Relaxed structures: NaSr2LaSe4

Biaxial strain was applied to NaSr2LaSe4 in the (001) plane. Positive strain is tensile. Indices refer to the conventional cell of the ordered crystal (P2/m). On the hexagonal axes of the simpler crystal in which Na and La aren't told apart, (001) is of the type {0001}. The atoms and the rest of the lattice relaxed, so that the only stress is the imposed one.

NaSr2LaSe4 (P2/m), relaxed in r2SCAN (our DFT code):
{"group": "P2/m", "cell": {"a": 7.519, "b": 4.405, "c": 7.547, "beta": 108.81}, "sites": [["La", "1e", 0.5, 0.5, 0], ["Na", "1a", 0, 0, 0], ["Se", "2m", 0.2555, 0, 0.7597], ["Se", "2n", 0.2567, 0.5, 0.2457], ["Sr", "1f", 0, 0.5, 0.5], ["Sr", "1g", 0.5, 0, 0.5]]}

NaSr2LaSe4 (P2/m), relaxed in MS1 (VASP):
{"group": "P2/m", "cell": {"a": 7.546, "b": 4.418, "c": 7.566, "beta": 108.76}, "sites": [["La", "1e", 0.5, 0.5, 0], ["Na", "1a", 0, 0, 0], ["Se", "2m", 0.2562, 0, 0.7611], ["Se", "2n", 0.257, 0.5, 0.2443], ["Sr", "1f", 0, 0.5, 0.5], ["Sr", "1g", 0.5, 0, 0.5]]}

NaSr2LaSe4 (P2/m), relaxed in vdW-DF (SIESTA):
{"group": "P2/m", "cell": {"a": 7.671, "b": 4.491, "c": 7.675, "beta": 108.68}, "sites": [["La", "1e", 0.5, 0.5, 0], ["Na", "1a", 0, 0, 0], ["Se", "2m", 0.255, 0, 0.7595], ["Se", "2n", 0.2571, 0.5, 0.2455], ["Sr", "1f", 0, 0.5, 0.5], ["Sr", "1g", 0.5, 0, 0.5]]}

NaSr2LaSe4 (P2/m), -0.5% biaxial strain in the (001) plane, relaxed in r2SCAN (our DFT code):
{"group": "P2/m", "cell": {"a": 7.482, "b": 4.384, "c": 7.57, "beta": 108.67}, "sites": [["La", "1e", 0.5, 0.5, 0], ["Na", "1a", 0, 0, 0], ["Se", "2m", 0.2551, 0, 0.7596], ["Se", "2n", 0.2563, 0.5, 0.2456], ["Sr", "1f", 0, 0.5, 0.5], ["Sr", "1g", 0.5, 0, 0.5]]}

NaSr2LaSe4 (P2/m), -0.5% biaxial strain in the (001) plane, relaxed in PBEsol (our DFT code):
{"group": "P2/m", "cell": {"a": 7.396, "b": 4.332, "c": 7.489, "beta": 108.76}, "sites": [["La", "1e", 0.5, 0.5, 0], ["Na", "1a", 0, 0, 0], ["Se", "2m", 0.2557, 0, 0.7596], ["Se", "2n", 0.2563, 0.5, 0.2456], ["Sr", "1f", 0, 0.5, 0.5], ["Sr", "1g", 0.5, 0, 0.5]]}

NaSr2LaSe4 (P2/m), -0.5% biaxial strain in the (001) plane, relaxed in MS1 (VASP):
{"group": "P2/m", "cell": {"a": 7.509, "b": 4.396, "c": 7.589, "beta": 108.63}, "sites": [["La", "1e", 0.5, 0.5, 0], ["Na", "1a", 0, 0, 0], ["Se", "2m", 0.2558, 0, 0.7611], ["Se", "2n", 0.2566, 0.5, 0.2444], ["Sr", "1f", 0, 0.5, 0.5], ["Sr", "1g", 0.5, 0, 0.5]]}

NaSr2LaSe4 (P2/m), -0.5% biaxial strain in the (001) plane, relaxed in vdW-DF (SIESTA):
{"group": "P2/m", "cell": {"a": 7.633, "b": 4.469, "c": 7.697, "beta": 108.54}, "sites": [["La", "1e", 0.5, 0.5, 0], ["Na", "1a", 0, 0, 0], ["Se", "2m", 0.2546, 0, 0.7595], ["Se", "2n", 0.2567, 0.5, 0.2455], ["Sr", "1f", 0, 0.5, 0.5], ["Sr", "1g", 0.5, 0, 0.5]]}

NaSr2LaSe4 (P2/m), -1% biaxial strain in the (001) plane, relaxed in r2SCAN (our DFT code):
{"group": "P2/m", "cell": {"a": 7.444, "b": 4.362, "c": 7.594, "beta": 108.52}, "sites": [["La", "1e", 0.5, 0.5, 0], ["Na", "1a", 0, 0, 0], ["Se", "2m", 0.2546, 0, 0.7596], ["Se", "2n", 0.2559, 0.5, 0.2456], ["Sr", "1f", 0, 0.5, 0.5], ["Sr", "1g", 0.5, 0, 0.5]]}

NaSr2LaSe4 (P2/m), -1% biaxial strain in the (001) plane, relaxed in PBEsol (our DFT code):
{"group": "P2/m", "cell": {"a": 7.359, "b": 4.31, "c": 7.515, "beta": 108.61}, "sites": [["La", "1e", 0.5, 0.5, 0], ["Na", "1a", 0, 0, 0], ["Se", "2m", 0.2552, 0, 0.7595], ["Se", "2n", 0.2559, 0.5, 0.2456], ["Sr", "1f", 0, 0.5, 0.5], ["Sr", "1g", 0.5, 0, 0.5]]}

NaSr2LaSe4 (P2/m), -1% biaxial strain in the (001) plane, relaxed in MS1 (VASP):
{"group": "P2/m", "cell": {"a": 7.471, "b": 4.374, "c": 7.613, "beta": 108.48}, "sites": [["La", "1e", 0.5, 0.5, 0], ["Na", "1a", 0, 0, 0], ["Se", "2m", 0.2554, 0, 0.761], ["Se", "2n", 0.2562, 0.5, 0.2443], ["Sr", "1f", 0, 0.5, 0.5], ["Sr", "1g", 0.5, 0, 0.5]]}

NaSr2LaSe4 (P2/m), -1% biaxial strain in the (001) plane, relaxed in vdW-DF (SIESTA):
{"group": "P2/m", "cell": {"a": 7.594, "b": 4.446, "c": 7.72, "beta": 108.4}, "sites": [["La", "1e", 0.5, 0.5, 0], ["Na", "1a", 0, 0, 0], ["Se", "2m", 0.2543, 0, 0.7594], ["Se", "2n", 0.2563, 0.5, 0.2455], ["Sr", "1f", 0, 0.5, 0.5], ["Sr", "1g", 0.5, 0, 0.5]]}

NaSr2LaSe4 (P2/m), -1.5% biaxial strain in the (001) plane, relaxed in r2SCAN (our DFT code):
{"group": "P2/m", "cell": {"a": 7.407, "b": 4.34, "c": 7.618, "beta": 108.38}, "sites": [["La", "1e", 0.5, 0.5, 0], ["Na", "1a", 0, 0, 0], ["Se", "2m", 0.2542, 0, 0.7595], ["Se", "2n", 0.2555, 0.5, 0.2456], ["Sr", "1f", 0, 0.5, 0.5], ["Sr", "1g", 0.5, 0, 0.5]]}

NaSr2LaSe4 (P2/m), -1.5% biaxial strain in the (001) plane, relaxed in PBEsol (our DFT code):
{"group": "P2/m", "cell": {"a": 7.322, "b": 4.289, "c": 7.54, "beta": 108.46}, "sites": [["La", "1e", 0.5, 0.5, 0], ["Na", "1a", 0, 0, 0], ["Se", "2m", 0.2548, 0, 0.7594], ["Se", "2n", 0.2556, 0.5, 0.2456], ["Sr", "1f", 0, 0.5, 0.5], ["Sr", "1g", 0.5, 0, 0.5]]}

NaSr2LaSe4 (P2/m), -1.5% biaxial strain in the (001) plane, relaxed in MS1 (VASP):
{"group": "P2/m", "cell": {"a": 7.433, "b": 4.352, "c": 7.636, "beta": 108.34}, "sites": [["La", "1e", 0.5, 0.5, 0], ["Na", "1a", 0, 0, 0], ["Se", "2m", 0.255, 0, 0.761], ["Se", "2n", 0.2558, 0.5, 0.2443], ["Sr", "1f", 0, 0.5, 0.5], ["Sr", "1g", 0.5, 0, 0.5]]}

NaSr2LaSe4 (P2/m), -1.5% biaxial strain in the (001) plane, relaxed in vdW-DF (SIESTA):
{"group": "P2/m", "cell": {"a": 7.556, "b": 4.424, "c": 7.743, "beta": 108.26}, "sites": [["La", "1e", 0.5, 0.5, 0], ["Na", "1a", 0, 0, 0], ["Se", "2m", 0.2538, 0, 0.7594], ["Se", "2n", 0.2558, 0.5, 0.2455], ["Sr", "1f", 0, 0.5, 0.5], ["Sr", "1g", 0.5, 0, 0.5]]}

NaSr2LaSe4 (P2/m), -1.5% biaxial strain in the (001) plane, other dimensions held, relaxed in r2SCAN (our DFT code):
{"group": "P2/m", "cell": {"a": 7.407, "b": 4.34, "c": 7.536, "beta": 108.54}, "sites": [["La", "1e", 0.5, 0.5, 0], ["Na", "1a", 0, 0, 0], ["Se", "2m", 0.2538, 0, 0.7594], ["Se", "2n", 0.2546, 0.5, 0.2451], ["Sr", "1f", 0, 0.5, 0.5], ["Sr", "1g", 0.5, 0, 0.5]]}

NaSr2LaSe4 (P2/m), -1.5% biaxial strain in the (001) plane, other dimensions held, relaxed in PBEsol (our DFT code):
{"group": "P2/m", "cell": {"a": 7.322, "b": 4.289, "c": 7.452, "beta": 108.65}, "sites": [["La", "1e", 0.5, 0.5, 0], ["Na", "1a", 0, 0, 0], ["Se", "2m", 0.2543, 0, 0.7593], ["Se", "2n", 0.2545, 0.5, 0.245], ["Sr", "1f", 0, 0.5, 0.5], ["Sr", "1g", 0.5, 0, 0.5]]}

NaSr2LaSe4 (P2/m), -1.5% biaxial strain in the (001) plane, other dimensions held, relaxed in MS1 (VASP):
{"group": "P2/m", "cell": {"a": 7.433, "b": 4.352, "c": 7.554, "beta": 108.5}, "sites": [["La", "1e", 0.5, 0.5, 0], ["Na", "1a", 0, 0, 0], ["Se", "2m", 0.2546, 0, 0.7609], ["Se", "2n", 0.2549, 0.5, 0.2438], ["Sr", "1f", 0, 0.5, 0.5], ["Sr", "1g", 0.5, 0, 0.5]]}

NaSr2LaSe4 (P2/m), -1.5% biaxial strain in the (001) plane, other dimensions held, relaxed in vdW-DF (SIESTA):
{"group": "P2/m", "cell": {"a": 7.556, "b": 4.424, "c": 7.663, "beta": 108.41}, "sites": [["La", "1e", 0.5, 0.5, 0], ["Na", "1a", 0, 0, 0], ["Se", "2m", 0.2534, 0, 0.7594], ["Se", "2n", 0.2549, 0.5, 0.245], ["Sr", "1f", 0, 0.5, 0.5], ["Sr", "1g", 0.5, 0, 0.5]]}
